Relaxed structures: Ga2TeS

Hydrostatic pressure was applied to Ga2TeS. The atoms and the lattice relaxed at each pressure.

Ga2TeS (R3m), relaxed in rev-vdW-DF2 (Quantum ESPRESSO):
{"group": "R3m", "cell": {"a": 3.894, "c": 24.106}, "sites": [["Ga", "3a", 0, 0, 0.0465], ["Ga", "3a", 0, 0, 0.9454], ["S", "3a", 0, 0, 0.2389], ["Te", "3a", 0, 0, 0.7692]]}

Ga2TeS (R3m), relaxed in r2SCAN+rVV10 (VASP):
{"group": "R3m", "cell": {"a": 3.858, "c": 24.165}, "sites": [["Ga", "3a", 0, 0, 0.0459], ["Ga", "3a", 0, 0, 0.9458], ["S", "3a", 0, 0, 0.2399], ["Te", "3a", 0, 0, 0.7684]]}

Ga2TeS (R3m), relaxed in HSE06+D3(BJ) (VASP):
{"group": "R3m", "cell": {"a": 3.811, "c": 23.552}, "sites": [["Ga", "3a", 0, 0, 0.047], ["Ga", "3a", 0, 0, 0.9444], ["S", "3a", 0, 0, 0.2374], ["Te", "3a", 0, 0, 0.7712]]}

Ga2TeS (R3m), at 1 GPa, relaxed in r2SCAN+D3(BJ) (VASP):
{"group": "R3m", "cell": {"a": 3.829, "c": 23.655}, "sites": [["Ga", "3a", 0, 0, 0.0551], ["Ga", "3a", 0, 0, 0.9534], ["S", "3a", 0, 0, 0.7619], ["Te", "3a", 0, 0, 0.2297]]}

Ga2TeS (R3m), at 1 GPa, relaxed in rev-vdW-DF2 (Quantum ESPRESSO):
{"group": "R3m", "cell": {"a": 3.866, "c": 23.632}, "sites": [["Ga", "3a", 0, 0, 0.0554], ["Ga", "3a", 0, 0, 0.9528], ["S", "3a", 0, 0, 0.763], ["Te", "3a", 0, 0, 0.2288]]}

Ga2TeS (R3m), at 1 GPa, relaxed in r2SCAN+rVV10 (VASP):
{"group": "R3m", "cell": {"a": 3.834, "c": 23.708}, "sites": [["Ga", "3a", 0, 0, 0.055], ["Ga", "3a", 0, 0, 0.9534], ["S", "3a", 0, 0, 0.7619], ["Te", "3a", 0, 0, 0.2297]]}

Ga2TeS (R3m), at 1 GPa, relaxed in HSE06+D3(BJ) (VASP):
{"group": "R3m", "cell": {"a": 3.788, "c": 23.231}, "sites": [["Ga", "3a", 0, 0, 0.0561], ["Ga", "3a", 0, 0, 0.9526], ["S", "3a", 0, 0, 0.7639], ["Te", "3a", 0, 0, 0.2274]]}

Ga2TeS (R3m), at 2 GPa, relaxed in r2SCAN+D3(BJ) (VASP):
{"group": "R3m", "cell": {"a": 3.807, "c": 23.356}, "sites": [["Ga", "3a", 0, 0, 0.0556], ["Ga", "3a", 0, 0, 0.953], ["S", "3a", 0, 0, 0.7631], ["Te", "3a", 0, 0, 0.2284]]}

Ga2TeS (R3m), at 2 GPa, relaxed in rev-vdW-DF2 (Quantum ESPRESSO):
{"group": "R3m", "cell": {"a": 3.84, "c": 23.319}, "sites": [["Ga", "3a", 0, 0, 0.0476], ["Ga", "3a", 0, 0, 0.9441], ["S", "3a", 0, 0, 0.2358], ["Te", "3a", 0, 0, 0.7726]]}

Ga2TeS (R3m), at 2 GPa, relaxed in r2SCAN+rVV10 (VASP):
{"group": "R3m", "cell": {"a": 3.812, "c": 23.402}, "sites": [["Ga", "3a", 0, 0, 0.047], ["Ga", "3a", 0, 0, 0.9445], ["S", "3a", 0, 0, 0.2369], ["Te", "3a", 0, 0, 0.7716]]}

Ga2TeS (R3m), at 2 GPa, relaxed in HSE06+D3(BJ) (VASP):
{"group": "R3m", "cell": {"a": 3.767, "c": 22.991}, "sites": [["Ga", "3a", 0, 0, 0.0565], ["Ga", "3a", 0, 0, 0.9523], ["S", "3a", 0, 0, 0.7649], ["Te", "3a", 0, 0, 0.2263]]}

Ga2TeS (R3m), at 4 GPa, relaxed in r2SCAN+D3(BJ) (VASP):
{"group": "R3m", "cell": {"a": 3.767, "c": 22.922}, "sites": [["Ga", "3a", 0, 0, 0.0562], ["Ga", "3a", 0, 0, 0.9525], ["S", "3a", 0, 0, 0.7648], ["Te", "3a", 0, 0, 0.2265]]}

Ga2TeS (R3m), at 4 GPa, relaxed in rev-vdW-DF2 (Quantum ESPRESSO):
{"group": "R3m", "cell": {"a": 3.794, "c": 22.898}, "sites": [["Ga", "3a", 0, 0, 0.0565], ["Ga", "3a", 0, 0, 0.952], ["S", "3a", 0, 0, 0.766], ["Te", "3a", 0, 0, 0.2255]]}

Ga2TeS (R3m), at 4 GPa, relaxed in r2SCAN+rVV10 (VASP):
{"group": "R3m", "cell": {"a": 3.773, "c": 22.962}, "sites": [["Ga", "3a", 0, 0, 0.0562], ["Ga", "3a", 0, 0, 0.9525], ["S", "3a", 0, 0, 0.7648], ["Te", "3a", 0, 0, 0.2265]]}

Ga2TeS (R3m), at 4 GPa, relaxed in HSE06+D3(BJ) (VASP):
{"group": "R3m", "cell": {"a": 3.729, "c": 22.639}, "sites": [["Ga", "3a", 0, 0, 0.057], ["Ga", "3a", 0, 0, 0.9519], ["S", "3a", 0, 0, 0.7663], ["Te", "3a", 0, 0, 0.2247]]}
